Crystal record: ScPt6Bi (P4/mmm)

This crystal was built from ScPd6Sb (P4/mmm) by replacing Sb by Bi, then replacing Pd by Pt.

How was it computed?
The geometry is from r2SCAN (VASP, 450 eV cutoff) under symmetry constraints. Single-point runs followed with the hybrid HSE06 (VASP). Values from PBEsol (VASP) and the machine-learned potential SevenNet-l3i5 follow a separate relaxation.

Computing times, on virtual CPUs of a shared Intel Xeon server
Method | k-points | One run
r2SCAN (VASP) | 7×7×10 | not given
r2SCAN (GPAW) | 7×7×10 | 3.9 min on 8 CPUs
PBEsol (VASP) | 7×7×10 | not given
HSE06 (VASP) | 6×6×8 | not given
SevenNet-l3i5 | n/a | under 1 s on 1 CPU
One run is the wall time to compute the 8-atom cell from scratch, at fixed geometry with those k-points, plus any analysis of its bands, orbitals and charges, which differs between methods. HSE06 (VASP) takes its exact exchange from every second k-point along each axis.

HSE06 tends to make a metal's bands too wide and its moments too large, so a GGA is often nearer to measurement. The density of states is a broadened average over interpolated bands, and can be 20% or more from the value at the Fermi level itself.

What does the calculation predict?
Property | Method and value
Formation energy (eV/atom) | r2SCAN gives −0.560, PBEsol gives −0.535, SevenNet-l3i5 gives −0.550
Volume per atom (Å³) | r2SCAN gives 16.75, PBEsol gives 16.39, SevenNet-l3i5 gives 17.20
Bulk modulus (GPa) | SevenNet-l3i5 gives 182
Density of states at E_F (states/eV per atom) | r2SCAN gives 0.42, HSE06 gives 0.22, PBEsol gives 0.46

It has no band gap in r2SCAN, and the states at the Fermi level are mainly Pt d. It has none in HSE06 either.

What is known of its stability?
At 0 K, SevenNet-l3i5 finds no imaginary vibration in a supercell of 64 atoms.

Where are the atoms?
The crystal is tetragonal (P4/mmm). Its primitive cell in extended XYZ format, in Å:
8
Lattice="0 0 5.7494 -5.7494 0 0 0 -4.0541 0" pbc="T T T"
Sc 0 0 0
Pt -2.875 0 0
Pt 0 0 2.875
Pt -1.375 -2.027 1.375
Pt -4.374 -2.027 4.374
Pt -1.375 -2.027 4.374
Pt -4.374 -2.027 1.375
Bi -2.875 0 2.875